Relaxed structures: Cu2SnBi

The Sn and Bi atoms of Cu2SnBi were arranged in different patterns on the sites that they share. All patterns used one cell of 16 atoms with 8 of these sites, and the atoms and the lattice relaxed.

Cu2SnBi (P-3m1), P-3m1 order with 50% unlike pairs, relaxed in r2SCAN (VASP):
{"group": "P-3m1", "cell": {"a": 4.255, "c": 10.221}, "sites": [["Bi", "2d", "1/3", "2/3", 0.6315], ["Cu", "1a", 0, 0, 0], ["Cu", "1b", 0, 0, 0.5], ["Cu", "2c", 0, 0, 0.2421], ["Sn", "2d", "1/3", "2/3", 0.1196]]}

Cu2SnBi (P-3m1), P-3m1 order with 50% unlike pairs, relaxed in PBEsol (VASP):
{"group": "P-3m1", "cell": {"a": 4.234, "c": 10.113}, "sites": [["Bi", "2d", "1/3", "2/3", 0.6306], ["Cu", "1a", 0, 0, 0], ["Cu", "1b", 0, 0, 0.5], ["Cu", "2c", 0, 0, 0.2428], ["Sn", "2d", "1/3", "2/3", 0.1202]]}

Cu2SnBi (P-6m2), relaxed in r2SCAN (VASP):
{"group": "P-6m2", "cell": {"a": 4.259, "c": 5.116}, "sites": [["Bi", "1d", "1/3", "2/3", 0.5], ["Cu", "2i", "2/3", "1/3", 0.2426], ["Sn", "1a", 0, 0, 0]]}

Cu2SnBi (P3m1), relaxed in PBEsol (VASP):
{"group": "P3m1", "cell": {"a": 4.227, "c": 20.276}, "sites": [["Bi", "1b", "1/3", "2/3", 0.8113], ["Bi", "1c", "2/3", "1/3", 0.1906], ["Bi", "1c", "2/3", "1/3", 0.6821], ["Bi", "1c", "2/3", "1/3", 0.9411], ["Cu", "1a", 0, 0, 0.0047], ["Cu", "1a", 0, 0, 0.1263], ["Cu", "1a", 0, 0, 0.2546], ["Cu", "1a", 0, 0, 0.3759], ["Cu", "1a", 0, 0, 0.497], ["Cu", "1a", 0, 0, 0.6184], ["Cu", "1a", 0, 0, 0.7471], ["Cu", "1a", 0, 0, 0.8759], ["Sn", "1b", "1/3", "2/3", 0.0656], ["Sn", "1b", "1/3", "2/3", 0.3173], ["Sn", "1b", "1/3", "2/3", 0.5559], ["Sn", "1c", "2/3", "1/3", 0.4364]]}

Cu2SnBi (P-3m1), P-3m1 order with 25% unlike pairs, relaxed in PBEsol (VASP):
{"group": "P-3m1", "cell": {"a": 4.225, "c": 20.285}, "sites": [["Bi", "2d", "1/3", "2/3", 0.3056], ["Bi", "2d", "1/3", "2/3", 0.5641], ["Cu", "1a", 0, 0, 0], ["Cu", "1b", 0, 0, 0.5], ["Cu", "2c", 0, 0, 0.1211], ["Cu", "2c", 0, 0, 0.2423], ["Cu", "2c", 0, 0, 0.3709], ["Sn", "2d", "1/3", "2/3", 0.0601], ["Sn", "2d", "1/3", "2/3", 0.8198]]}
